Relaxed structures: Ag2HgGeSe2Te2

In Ag2HgGeSe2Te2, a fraction x of the Ge atoms was replaced by Si. Every composition used one cell of 16 atoms with 2 of these sites, and the atoms and the lattice relaxed.

Ag2HgGeSe2Te2 (C2), relaxed in HSE06 (VASP):
{"group": "C2", "cell": {"a": 8.848, "b": 12.003, "c": 6.217, "beta": 134.19}, "sites": [["Ag", "2a", 0, 0.2788, 0], ["Ag", "2b", 0, 0.5016, 0.5], ["Ge", "2b", 0, 0.002, 0.5], ["Hg", "2a", 0, 0.7575, 0], ["Se", "4c", 0.2214, 0.8912, 0.4938], ["Te", "4c", 0.2271, 0.1272, 0.9751]]}

Ag4Hg2SiGeSe4Te4 (C2), relaxed in PBEsol (VASP):
{"group": "C2", "cell": {"a": 8.756, "b": 11.888, "c": 8.674, "beta": 90.91}, "sites": [["Ag", "2a", 0, 0.7498, 0], ["Ag", "2b", 0, 0.2541, 0.5], ["Ag", "4c", 0.2474, 0.0294, 0.7548], ["Ge", "2b", 0, 0.7518, 0.5], ["Hg", "4c", 0.2483, 0.5077, 0.7518], ["Se", "4c", 0.0011, 0.6399, 0.2678], ["Se", "4c", 0.0022, 0.144, 0.2245], ["Si", "2a", 0, 0.2498, 0], ["Te", "4c", 0.2365, 0.373, 0.0126], ["Te", "4c", 0.2411, 0.8799, 0.5149]]}

Ag4Hg2SiGeSe4Te4 (C2), relaxed in r2SCAN (VASP):
{"group": "C2", "cell": {"a": 8.876, "b": 11.85, "c": 8.854, "beta": 91.21}, "sites": [["Ag", "2a", 0, 0.7506, 0], ["Ag", "2b", 0, 0.2548, 0.5], ["Ag", "4c", 0.2476, 0.0315, 0.7548], ["Ge", "2b", 0, 0.7515, 0.5], ["Hg", "4c", 0.2472, 0.5038, 0.7522], ["Se", "4c", 0.0011, 0.6413, 0.7268], ["Se", "4c", 0.0046, 0.1447, 0.219], ["Si", "2a", 0, 0.2486, 0], ["Te", "4c", 0.2331, 0.3728, 0.0123], ["Te", "4c", 0.238, 0.8798, 0.5142]]}

Ag2HgSiSe2Te2 (C2), relaxed in HSE06 (VASP):
{"group": "C2", "cell": {"a": 8.867, "b": 11.776, "c": 6.202, "beta": 134.37}, "sites": [["Ag", "2a", 0, 0.7207, 0], ["Ag", "2b", 0, 0.4949, 0.5], ["Hg", "2a", 0, 0.2449, 0], ["Se", "4c", 0.2138, 0.1055, 0.9349], ["Si", "2b", 0, 0.0012, 0.5], ["Te", "4c", 0.2198, 0.8752, 0.4787]]}

Ag2HgSiSe2Te2 (C2), relaxed in PBEsol (VASP):
{"group": "C2", "cell": {"a": 8.671, "b": 11.775, "c": 6.105, "beta": 134.32}, "sites": [["Ag", "2a", 0, 0.2799, 0], ["Ag", "2b", 0, 0.503, 0.5], ["Hg", "2a", 0, 0.7568, 0], ["Se", "4c", 0.2236, 0.8937, 0.4981], ["Si", "2b", 0, 0.9996, 0.5], ["Te", "4c", 0.2214, 0.125, 0.9705]]}

Ag2HgSiSe2Te2 (C2), relaxed in r2SCAN (VASP):
{"group": "C2", "cell": {"a": 8.853, "b": 11.737, "c": 6.192, "beta": 134.35}, "sites": [["Ag", "2a", 0, 0.7181, 0], ["Ag", "2b", 0, 0.4961, 0.5], ["Hg", "2a", 0, 0.2474, 0], ["Se", "4c", 0.2158, 0.1052, 0.9381], ["Si", "2b", 0, 0.0013, 0.5], ["Te", "4c", 0.2188, 0.875, 0.4732]]}
